Relaxed structures: AuAlO2

Hydrostatic pressure was applied to AuAlO2. The atoms and the lattice relaxed at each pressure.

AuAlO2 (R-3m), at 1.5 GPa, relaxed in PBE (VASP):
{"group": "R-3m", "cell": {"a": 2.861, "c": 18.92}, "sites": [["Al", "3a", 0, 0, 0], ["Au", "3b", 0, 0, 0.5], ["O", "6c", 0, 0, 0.282]]}

AuAlO2 (R-3m), at 3 GPa, relaxed in PBE (VASP):
{"group": "R-3m", "cell": {"a": 2.853, "c": 18.828}, "sites": [["Al", "3a", 0, 0, 0], ["Au", "3b", 0, 0, 0.5], ["O", "6c", 0, 0, 0.2817]]}

AuAlO2 (R-3m), at 6 GPa, relaxed in PBE (VASP):
{"group": "R-3m", "cell": {"a": 2.839, "c": 18.665}, "sites": [["Al", "3a", 0, 0, 0], ["Au", "3b", 0, 0, 0.5], ["O", "6c", 0, 0, 0.2813]]}
